Relaxed structures: Mg2LaPt2

One point defect at a time was put into Mg2LaPt2: Mg vacancy; La-on-Mg antisite; Pt-on-La antisite. The perfect cell has 30 atoms. Its lattice was held, and the atoms relaxed.

Mg2LaPt2 (P4/mmm), relaxed in PBEsol:
{"group": "P4/mmm", "cell": {"a": 4.227, "c": 5.826}, "sites": [["La", "1a", 0, 0, 0], ["Mg", "2e", 0, 0.5, 0.5], ["Pt", "2h", 0.5, 0.5, 0.2263]]}

Mg2LaPt2 (P4/mmm), relaxed in r2SCAN+D3(BJ)-ATM:
{"group": "P4/mmm", "cell": {"a": 4.236, "c": 5.851}, "sites": [["La", "1a", 0, 0, 0], ["Mg", "2e", 0, 0.5, 0.5], ["Pt", "2h", 0.5, 0.5, 0.2279]]}

A neutral Mg vacancy in Mg2LaPt2 (P4/mmm), 30-atom cell, relaxed in r2SCAN:
{"group": "C2/m", "cell": {"a": 14.498, "b": 8.509, "c": 12.486, "beta": 124.14}, "sites": [["La", "4e", 0.25, 0.25, 0], ["La", "8j", 0.0856, 0.252, 0.3351], ["Mg", "2c", 0, 0, 0.5], ["Mg", "4g", 0, 0.2491, 0], ["Mg", "4i", 0.168, 0, 0.1676], ["Mg", "4i", 0.1694, 0.5, 0.1679], ["Mg", "8j", 0.1578, 0.2579, 0.6587], ["Pt", "4i", 0.0433, 0.5, 0.9097], ["Pt", "4i", 0.0449, 0, 0.9087], ["Pt", "4i", 0.1194, 0, 0.755], ["Pt", "4i", 0.1221, 0.5, 0.762], ["Pt", "4i", 0.2099, 0, 0.5776], ["Pt", "4i", 0.2164, 0.5, 0.5764]]}

A neutral Mg vacancy in Mg2LaPt2 (P4/mmm), 30-atom cell, relaxed in PBEsol:
{"group": "C2/m", "cell": {"a": 14.396, "b": 8.454, "c": 12.395, "beta": 124.09}, "sites": [["La", "4e", 0.25, 0.25, 0], ["La", "8j", 0.086, 0.2519, 0.3349], ["Mg", "2c", 0, 0, 0.5], ["Mg", "4g", 0, 0.249, 0], ["Mg", "4i", 0.1694, 0, 0.1689], ["Mg", "4i", 0.1698, 0.5, 0.1679], ["Mg", "8j", 0.1557, 0.2579, 0.6568], ["Pt", "4i", 0.0433, 0.5, 0.9093], ["Pt", "4i", 0.045, 0, 0.9087], ["Pt", "4i", 0.1188, 0, 0.7555], ["Pt", "4i", 0.1193, 0.5, 0.7598], ["Pt", "4i", 0.2102, 0, 0.5771], ["Pt", "4i", 0.2135, 0.5, 0.5733]]}

A neutral La-on-Mg antisite in Mg2LaPt2 (P4/mmm), 30-atom cell, relaxed in r2SCAN:
{"group": "C2/m", "cell": {"a": 14.498, "b": 8.509, "c": 12.486, "beta": 124.14}, "sites": [["La", "2d", 0, 0.5, 0.5], ["La", "4e", 0.25, 0.25, 0], ["La", "8j", 0.0822, 0.2438, 0.3303], ["Mg", "2c", 0, 0, 0.5], ["Mg", "4g", 0, 0.2495, 0], ["Mg", "4i", 0.1614, 0, 0.1605], ["Mg", "4i", 0.1631, 0.5, 0.1634], ["Mg", "8j", 0.1771, 0.2448, 0.6768], ["Pt", "4i", 0.045, 0.5, 0.9096], ["Pt", "4i", 0.0453, 0, 0.9068], ["Pt", "4i", 0.1247, 0, 0.7604], ["Pt", "4i", 0.1317, 0.5, 0.7718], ["Pt", "4i", 0.2155, 0, 0.5801], ["Pt", "4i", 0.2252, 0.5, 0.5857]]}

A neutral La-on-Mg antisite in Mg2LaPt2 (P4/mmm), 30-atom cell, relaxed in PBEsol:
{"group": "C2/m", "cell": {"a": 14.396, "b": 8.454, "c": 12.395, "beta": 124.09}, "sites": [["La", "2d", 0, 0.5, 0.5], ["La", "4e", 0.25, 0.25, 0], ["La", "8j", 0.0819, 0.2442, 0.3304], ["Mg", "2c", 0, 0, 0.5], ["Mg", "4g", 0, 0.2496, 0], ["Mg", "4i", 0.1613, 0, 0.1606], ["Mg", "4i", 0.1634, 0.5, 0.1637], ["Mg", "8j", 0.1766, 0.2454, 0.6761], ["Pt", "4i", 0.0452, 0.5, 0.909], ["Pt", "4i", 0.0456, 0, 0.9062], ["Pt", "4i", 0.1243, 0, 0.7604], ["Pt", "4i", 0.1312, 0.5, 0.7713], ["Pt", "4i", 0.2155, 0, 0.5791], ["Pt", "4i", 0.2248, 0.5, 0.5851]]}

A neutral Pt-on-La antisite in Mg2LaPt2 (P4/mmm), 30-atom cell, relaxed in r2SCAN:
30
Lattice="-4.2544 4.2544 5.8693 -4.2544 -4.2544 5.8693 8.5088 4.2544 5.8693" pbc="T T T"
Mg 4.277 2.134 2.973
Pt 2.099 2.113 4.537
Pt -2.052 -2.067 4.578
Pt -2.052 2.067 4.578
La -4.278 0 5.907
La -0.019 0 5.869
La 4.265 4.254 5.95
Pt -2.054 -2.056 7.233
Pt -2.054 2.056 7.233
Pt 2.148 2.134 7.218
Mg -4.269 -2.142 8.736
Mg -4.269 2.142 8.736
Mg -2.15 4.254 8.727
Mg 0.022 2.12 8.842
Mg 6.378 4.254 8.787
Mg -2.115 0 8.852
Mg 2.195 0 8.914
Mg 2.133 4.254 8.854
Mg 4.237 2.052 8.951
Mg 4.237 6.457 8.951
Pt -2.156 2.141 10.406
Pt 2.069 2.169 10.489
Pt 2.069 6.34 10.489
La -4.299 0 11.722
La 0.021 4.254 11.755
Pt -2.106 2.12 13.088
Pt 2.03 2.199 13.138
Pt 2.03 6.31 13.138
Mg 2.012 4.254 14.81
Pt -0.032 4.254 16.506

A neutral Pt-on-La antisite in Mg2LaPt2 (P4/mmm), 30-atom cell, relaxed in PBEsol:
30
Lattice="-4.2272 4.2272 5.8257 -4.2272 -4.2272 5.8257 8.4544 4.2272 5.8257" pbc="T T T"
Mg 4.25 2.119 2.953
Pt -2.041 -2.052 4.545
Pt -2.041 2.052 4.545
Pt 2.08 2.095 4.509
La -0.018 0 5.822
La -4.247 0 5.858
La 4.241 4.227 5.902
Pt -2.036 -2.039 7.166
Pt -2.036 2.039 7.166
Pt 2.138 2.121 7.155
Mg -4.242 -2.128 8.658
Mg -4.242 2.128 8.658
Mg -2.138 4.227 8.65
Mg 6.336 4.227 8.705
Mg -2.1 0 8.79
Mg 2.18 0 8.843
Mg 0.023 2.108 8.778
Mg 2.123 4.227 8.79
Mg 4.208 2.035 8.889
Mg 4.208 6.419 8.889
Pt -2.147 2.133 10.335
Pt 2.062 2.147 10.418
Pt 2.062 6.307 10.418
La -4.265 0 11.633
La 0.02 4.227 11.675
Pt -2.089 2.106 12.981
Pt 2.009 2.193 13.034
Pt 2.009 6.261 13.034
Mg 1.996 4.227 14.712
Pt -0.042 4.227 16.453

A neutral Pt-on-La antisite in Mg2LaPt2 (P4/mmm), 30-atom cell, relaxed in r2SCAN+D3(BJ)-ATM:
30
Lattice="-4.2358 4.2358 5.8513 -4.2358 -4.2358 5.8513 8.4717 4.2358 5.8513" pbc="T T T"
Mg 4.257 2.126 2.964
Pt 2.088 2.103 4.523
Pt -2.045 -2.06 4.562
Pt -2.045 2.06 4.562
La -4.259 0 5.887
La -0.016 0 5.852
La 4.246 4.236 5.931
Pt -2.048 -2.05 7.21
Pt -2.048 2.05 7.21
Pt 2.14 2.123 7.2
Mg -4.251 -2.136 8.707
Mg -4.251 2.136 8.707
Mg -2.14 4.236 8.7
Mg -2.109 0 8.823
Mg 0.021 2.11 8.815
Mg 2.123 4.236 8.826
Mg 6.35 4.236 8.759
Mg 2.187 0 8.888
Mg 4.219 2.043 8.923
Mg 4.219 6.429 8.923
Pt -2.148 2.132 10.374
Pt 2.062 2.157 10.455
Pt 2.062 6.314 10.455
La -4.281 0 11.686
La 0.017 4.236 11.719
Pt -2.096 2.113 13.051
Pt 2.023 2.187 13.097
Pt 2.023 6.285 13.097
Mg 2.007 4.236 14.761
Pt -0.026 4.236 16.473
